Magnetic moments of ReCoB (Pnma)

The starting structure is Materials Project mp-21464.

Method
VASP relaxed the atoms and the lattice in PBE, with PBE PAW potentials (B, Co, Re), a 520 eV cutoff, Gaussian smearing of 0.1 eV and 5×8×4 k-points along the computed cell's own vectors. The spins are collinear and spin–orbit coupling is left out, so no moment has an orbital part. An atom's moment is the part within a sphere round it, so the atoms' moments needn't add up to the cell's.

Computing times, on virtual CPUs of a shared server
Method | k-points | Work | Runs | Total CPU time
PBE (VASP) | 5×8×4 | 1 cell of 12 atoms, relaxed | 7 | 2.7 h
A total includes any relaxation, mostly from another method's geometry, and further runs for band edges, spin states, other properties or references, whose cells and meshes can differ.

The PBE formation energy is against the pure elements, each relaxed by the same method, and has no fitted corrections. In a test on known compounds, such values lay typically 0.05 eV per atom from measured enthalpies, and over 0.18 in one case of ten. It doesn't show whether the crystal is stable against other compounds.

Structure
The crystal is orthorhombic, Pnma (No. 62), with a = 5.608 Å, b = 3.295 Å, c = 6.486 Å. These and the sites are of the conventional cell, and the computed one has 12 atoms.

Element | Site | Position | Spin moment in PBE (μB)
B | 4c | 0.2313, 3/4, 0.3755 | 0.00
Co | 4c | 0.1451, 1/4, 0.5562 | 0.00
Re | 4c | 0.0291, 1/4, 0.1716 | 0.00

Results
Net spin moment of the 12-atom cell: PBE gives 0.00 μB
Formation energy: PBE gives −0.272 eV/atom
Volume: PBE gives 9.99 Å³ per atom

In PBE the state given has no atom with a moment of 0.1 μB or more, and no gap or one of under 0.1 eV. Its spins started with sizes of 2.5 μB on Co. The crystal was first relaxed from a start with parallel spins, and two other patterns of signs were then tried at that geometry. Both ended with much the same moments as the first. An order that wasn't tried may lie lower. The relaxation kept the symmetry of the atoms and their starting spins. Any distortions of under 0.02 Å were then averaged out.

Experiment
The measured lattice constant a is 5.648 Å (Crystallography Open Database entry 1511055, 1973), while PBE gives 5.608 Å. The measured lattice constant b is 3.221 Å (Crystallography Open Database entry 1511055, 1973), while PBE gives 3.295 Å. The measured lattice constant c is 6.554 Å (Crystallography Open Database entry 1511055, 1973), while PBE gives 6.486 Å.